Relaxed structures: TiTa2NbO8

A uniaxial stress strained TiTa2NbO8 along [100]. Positive strain is tensile. Indices refer to the conventional cell of the ordered crystal (Immm). The atoms and the rest of the lattice relaxed, so that the only stress is the imposed one.

TiTa2NbO8 (Immm), unstable to distortion according to a learned potential, relaxed in r2SCAN (VASP):
{"group": "Immm", "cell": {"a": 5.915, "b": 6.802, "c": 6.869}, "sites": [["Nb", "2c", 0, 0, 0.5], ["O", "4i", 0, 0, 0.2052], ["O", "4j", 0, 0.5, 0.2936], ["O", "8n", 0.247, 0.2934, 0], ["Ta", "4e", 0.2462, 0.5, 0.5], ["Ti", "2d", 0, 0.5, 0]]}

TiTa2NbO8 (Immm), +1% uniaxial strain along [100], relaxed in r2SCAN (VASP):
{"group": "Immm", "cell": {"a": 5.974, "b": 6.779, "c": 6.843}, "sites": [["Nb", "2c", 0, 0, 0.5], ["O", "4i", 0, 0, 0.2033], ["O", "4j", 0, 0.5, 0.2953], ["O", "8n", 0.2468, 0.2946, 0], ["Ta", "4e", 0.2463, 0.5, 0.5], ["Ti", "2d", 0, 0.5, 0]]}

TiTa2NbO8 (Immm), +1% uniaxial strain along [100], relaxed in PBEsol (VASP):
{"group": "Immm", "cell": {"a": 5.944, "b": 6.757, "c": 6.832}, "sites": [["Nb", "2c", 0, 0, 0.5], ["O", "4i", 0, 0, 0.2033], ["O", "4j", 0, 0.5, 0.2952], ["O", "8n", 0.2469, 0.2962, 0], ["Ta", "4e", 0.2468, 0.5, 0.5], ["Ti", "2d", 0, 0.5, 0]]}

TiTa2NbO8 (Immm), +2% uniaxial strain along [100], relaxed in r2SCAN (VASP):
{"group": "Immm", "cell": {"a": 6.033, "b": 6.756, "c": 6.817}, "sites": [["Nb", "2c", 0, 0, 0.5], ["O", "4i", 0, 0, 0.2014], ["O", "4j", 0, 0.5, 0.297], ["O", "8n", 0.2468, 0.2957, 0], ["Ta", "4e", 0.2465, 0.5, 0.5], ["Ti", "2d", 0, 0.5, 0]]}

TiTa2NbO8 (Immm), +2% uniaxial strain along [100], relaxed in PBEsol (VASP):
{"group": "Immm", "cell": {"a": 6.003, "b": 6.734, "c": 6.806}, "sites": [["Nb", "2c", 0, 0, 0.5], ["O", "4i", 0, 0, 0.2017], ["O", "4j", 0, 0.5, 0.2967], ["O", "8n", 0.2469, 0.2973, 0], ["Ta", "4e", 0.2468, 0.5, 0.5], ["Ti", "2d", 0, 0.5, 0]]}

TiTa2NbO8 (Immm), +3% uniaxial strain along [100], relaxed in r2SCAN (VASP):
{"group": "Immm", "cell": {"a": 6.092, "b": 6.733, "c": 6.792}, "sites": [["Nb", "2c", 0, 0, 0.5], ["O", "4i", 0, 0, 0.1996], ["O", "4j", 0, 0.5, 0.2987], ["O", "8n", 0.2468, 0.2969, 0], ["Ta", "4e", 0.2467, 0.5, 0.5], ["Ti", "2d", 0, 0.5, 0]]}

TiTa2NbO8 (Immm), +3% uniaxial strain along [100], relaxed in PBEsol (VASP):
{"group": "Immm", "cell": {"a": 6.062, "b": 6.712, "c": 6.78}, "sites": [["Nb", "2c", 0, 0, 0.5], ["O", "4i", 0, 0, 0.2001], ["O", "4j", 0, 0.5, 0.2981], ["O", "8n", 0.247, 0.2984, 0], ["Ta", "4e", 0.2469, 0.5, 0.5], ["Ti", "2d", 0, 0.5, 0]]}

TiTa2NbO8 (Immm), +3% uniaxial strain along [100], other dimensions held, relaxed in r2SCAN (VASP):
{"group": "Immm", "cell": {"a": 6.092, "b": 6.802, "c": 6.868}, "sites": [["Nb", "2c", 0, 0, 0.5], ["O", "4i", 0, 0, 0.1996], ["O", "4j", 0, 0.5, 0.2995], ["O", "8n", 0.2481, 0.296, 0], ["Ta", "4e", 0.247, 0.5, 0.5], ["Ti", "2d", 0, 0.5, 0]]}

TiTa2NbO8 (Immm), +3% uniaxial strain along [100], other dimensions held, relaxed in PBEsol (VASP):
{"group": "Immm", "cell": {"a": 6.062, "b": 6.781, "c": 6.858}, "sites": [["Nb", "2c", 0, 0, 0.5], ["O", "4i", 0, 0, 0.2002], ["O", "4j", 0, 0.5, 0.299], ["O", "8n", 0.2481, 0.2976, 0], ["Ta", "4e", 0.2472, 0.5, 0.5], ["Ti", "2d", 0, 0.5, 0]]}
